Trigonal CrFe5Pd from first principles

CrFe5Pd was modelled from MnFe5Ni (R3m; itself made from Fe by substitution) by replacing Mn by Cr, then replacing Ni by Pd.

How was it computed?
Our DFT code relaxed the cell in PBEsol, with our DFT code's soft PAW datasets, plane waves to 420 eV, Gaussian smearing of 0.1 eV. That geometry also served for SOGGA11 (VASP). A copy was also relaxed with the machine-learned potential SevenNet-l3i5.

Computing times, on virtual CPUs of a shared AMD EPYC server
Method | k-points | One run
PBEsol (our DFT code) | 17×17×17 | 3.2 min on 6 CPUs
SOGGA11 (VASP) | 17×17×17 | not given
r2SCAN (our DFT code) | 17×17×17 | 3.4 min on 4 CPUs
SevenNet-l3i5 | n/a | under 1 s on 1 CPU
One run is the wall time to compute the 7-atom cell from scratch, at fixed geometry with those k-points, plus any analysis of its bands, orbitals and charges, which differs between methods.

SOGGA11 is a GGA of the Minnesota family, which keeps the gradient expansion to second order and was otherwise fitted to molecules. The density of states is a broadened average over interpolated bands, and can be 20% or more from the value at the Fermi level itself. Bulk CrFe5Pd was computed with parallel spins. At its relaxed geometry under PBEsol, the lower of two antiparallel starts ends within 15 meV per magnetic atom, so the true order is left open.

Where are the atoms?
The crystal is trigonal (R3m). Its primitive cell in fractional coordinates:
a, b, c = 2.519, 2.519, 14.453 Å; α, β, γ = 90°, 95°, 120°
Cr 0.0009 0.0005 0.0014
Fe 0.578 0.289 0.867
Fe 0.1508 0.5754 0.7261
Fe 0.278 0.139 0.4171
Fe 0.85 0.425 0.2749
Fe 0.428 0.714 0.142
Pd 0.7144 0.8572 0.5716

What does the calculation predict?
Property | PBEsol | SevenNet-l3i5 | SOGGA11
Formation energy (eV/atom) | 0.165 | −0.036 | n/a
Spin moment per atom (μB) | 1.08 | n/a | 0.89
Volume per atom (Å³) | 11.28 | 12.01 | n/a
Bulk modulus (GPa) | n/a | 207 | n/a
Density of states at E_F (states/eV per atom) | 1.37 | n/a | 1.57

It has no band gap in PBEsol, and the states at the Fermi level are mainly Fe d.

What is known of its stability?
At 0 K, r2SCAN in our DFT code finds no imaginary vibration at the zone centre. In PBEsol it is unstable against its elements.